Relaxed structures: GaAl3PAs3

Films of GaAl3PAs3 with (11-20) faces were cut to different thicknesses. Each has the bulk's composition, and bare surfaces. Indices refer to the conventional cell of the ordered crystal (R3m). The in-plane lattice was held at the bulk's, and all atoms relaxed.

The (11-20) surface of GaAl3PAs3 (R3m), 4.0 Å film, relaxed in PBE (VASP):
16
Lattice="13.3102 -0.0004 0 -1.2109 6.8481 0 0 0 15.0079" pbc="T T F"
As 0.69 1.475 6.221
As 10.357 3.239 6.237
As 3.147 6.586 6.226
P 6.759 4.927 6.428
Ga 2.948 1.503 7.209
Al 12.594 3.21 7.253
Al 8.942 4.955 7.275
Al 5.38 6.633 7.255
Al 9.547 1.531 7.733
Al 5.985 3.209 7.753
Ga 2.342 4.927 7.799
Al 11.989 6.634 7.755
P 7.364 1.503 8.58
As 3.753 3.161 8.782
As 0.084 4.899 8.787
As 9.751 6.663 8.771

The (11-20) surface of GaAl3PAs3 (R3m), 6.0 Å film, relaxed in PBE (VASP):
24
Lattice="13.3102 -0.0004 0 -1.2109 6.8481 0 0 0 17.0158" pbc="T T F"
As 0.583 1.26 6.239
As 3.077 6.389 6.226
As 10.223 2.968 6.255
P 6.656 4.732 6.401
Ga 2.956 1.515 6.839
Al 12.58 3.223 6.889
Al 8.925 4.932 6.902
Al 5.414 6.652 6.936
Al 0.099 0.266 8.508
P 7.333 1.462 8.508
Al 9.704 1.946 8.508
As 3.763 3.167 8.508
Al 6.22 3.64 8.508
As 0.085 4.91 8.508
Ga 2.578 5.375 8.508
As 9.74 6.623 8.508
Al 12.58 3.223 10.127
Al 8.925 4.932 10.114
Al 5.414 6.652 10.08
Ga 2.956 1.515 10.177
P 6.656 4.732 10.614
As 0.583 1.26 10.777
As 10.223 2.968 10.761
As 3.077 6.389 10.79

The (11-20) surface of GaAl3PAs3 (R3m), 8.0 Å film, relaxed in PBE (VASP):
32
Lattice="13.3102 -0.0004 0 -1.2109 6.8481 0 0 0 19.0237" pbc="T T F"
As 0.59 1.259 6.205
As 10.215 2.966 6.214
As 3.084 6.395 6.193
P 6.651 4.731 6.432
Ga 2.939 1.461 6.933
Al 12.542 3.151 6.977
Al 8.907 4.873 7.013
Al 5.374 6.6 7.066
Al 0.062 0.164 8.372
Al 9.673 1.856 8.369
Al 6.18 3.557 8.434
Ga 2.506 5.268 8.351
As 0.048 4.839 8.546
P 7.318 1.414 8.57
As 3.731 3.109 8.568
As 9.713 6.563 8.571
As 0.653 1.415 10.478
As 10.319 3.139 10.452
P 6.712 4.838 10.454
As 3.126 6.533 10.455
Al 6.785 0.133 10.59
Ga 3.112 1.844 10.673
Al -0.544 3.588 10.651
Al 9.068 5.28 10.655
Al 9.513 1.449 12.011
Al 5.979 3.176 11.958
Al 11.937 6.575 12.046
Ga 2.333 4.885 12.09
P 7.257 1.307 12.592
As 3.689 2.971 12.831
As -0.016 4.683 12.818
As 9.61 6.39 12.809

The (11-20) surface of GaAl3PAs3 (R3m), 10.0 Å film, relaxed in PBE (VASP):
40
Lattice="13.3102 -0.0004 0 -1.2109 6.8481 0 0 0 21.0316" pbc="T T F"
As 0.573 1.218 6.216
As 10.195 2.923 6.237
As 3.071 6.36 6.218
P 6.625 4.696 6.463
Ga 2.926 1.437 6.901
Al 12.534 3.125 6.944
Al 8.889 4.842 6.982
Al 5.361 6.58 7.065
Al 0.051 0.142 8.402
Al 9.666 1.84 8.417
Ga 2.51 5.261 8.406
As 3.729 3.103 8.503
Al 6.173 3.547 8.493
As 0.049 4.828 8.484
As 9.708 6.55 8.502
P 7.313 1.407 8.558
Al 6.783 0.102 10.516
As 0.619 1.354 10.516
Ga 3.071 1.798 10.516
As 10.278 3.069 10.516
Al -0.576 3.536 10.516
P 6.693 4.789 10.516
Al 9.057 5.235 10.516
As 3.113 6.49 10.516
P 7.313 1.407 12.473
As 3.729 3.103 12.528
Al 6.173 3.547 12.539
As 0.049 4.828 12.548
As 9.708 6.55 12.53
Al 0.051 0.142 12.63
Al 9.666 1.84 12.615
Ga 2.51 5.261 12.626
Al 8.889 4.842 14.049
Al 5.361 6.58 13.966
Ga 2.926 1.437 14.131
Al 12.534 3.125 14.088
P 6.625 4.696 14.569
As 0.573 1.218 14.815
As 10.195 2.923 14.794
As 3.071 6.36 14.814
